MgPt3S8 (R-3m)

This crystal was modelled from MgPt3O8 (R-3m) by replacing O by S.

r2SCAN+D3(BJ): meta-GGA DFT (our DFT code), gave the structure
HSE06+D3(BJ): hybrid DFT (our DFT code), relaxed for itself
rVV10: plane-wave DFT (our DFT code), relaxed for itself

Computing times, on virtual CPUs of a shared AMD EPYC server
Method | k-points | One run
r2SCAN+D3(BJ) (our DFT code) | 5×5×5 | 32 s on 1 CPU
r2SCAN+D3(BJ) (VASP) | 5×5×5 | not given
rVV10 (our DFT code) | 5×5×5 | 22 s on 1 CPU
M06-SX (VASP) | 3×3×3 | not given
HSE06+D3(BJ) (our DFT code) | 5×5×5 | 44 s on 4 CPUs
One run is the wall time to compute the 12-atom cell from scratch, at fixed geometry with those k-points, plus any analysis of its bands, orbitals and charges, which differs between methods.

A machine-learned potential finds that this structure, once disturbed, distorts and gains at least 67 meV per atom. The formation energy's elemental references include the S8 molecule. HSE06+D3(BJ) (our DFT code): In tests on layered crystals, this functional made a layer's own lattice about 1% too small, and put the layers about 3% too close. HSE06+D3(BJ) tends to make a metal's bands too wide and its moments too large, so a GGA is often nearer to measurement. The density of states is a broadened average over interpolated bands, and can be 20% or more from the value at the Fermi level itself.

Formation energy (eV/atom): r2SCAN+D3(BJ) gives −0.516, HSE06+D3(BJ) gives −0.488, rVV10 gives −0.481
Volume per atom (Å³): r2SCAN+D3(BJ) gives 18.90, HSE06+D3(BJ) gives 17.91, rVV10 gives 19.84
Density of states within 0.4 eV of E_F (states/eV per atom): r2SCAN+D3(BJ) gives 0.40, HSE06+D3(BJ) gives 0.22, rVV10 gives 0.47
Highest phonon at Γ (cm⁻¹): r2SCAN+D3(BJ) gives 355, HSE06+D3(BJ) gives 375, rVV10 gives 327

It has no band gap in r2SCAN+D3(BJ), and the states at the Fermi level are mainly S p. It has none in HSE06+D3(BJ) either.

At 0 K, r2SCAN+D3(BJ) finds no imaginary vibration at the zone centre, though rVV10 finds almost no stiffness against one strain.

The crystal is trigonal (R-3m). Its primitive cell in extended XYZ format, in Å:
12
Lattice="3.556 2.053 5.1767 -3.556 2.053 5.1767 0 -4.1061 5.1767" pbc="T T T"
S 0 0 3.968
S 0 0 11.562
S 1.681 -0.97 9.058
S -1.681 0.97 6.472
S 0 1.941 9.058
S 0 -1.941 6.472
S -1.681 -0.97 9.058
S 1.681 0.97 6.472
Mg 0 0 0
Pt 0 2.053 5.177
Pt -1.778 -1.027 5.177
Pt 1.778 -1.027 5.177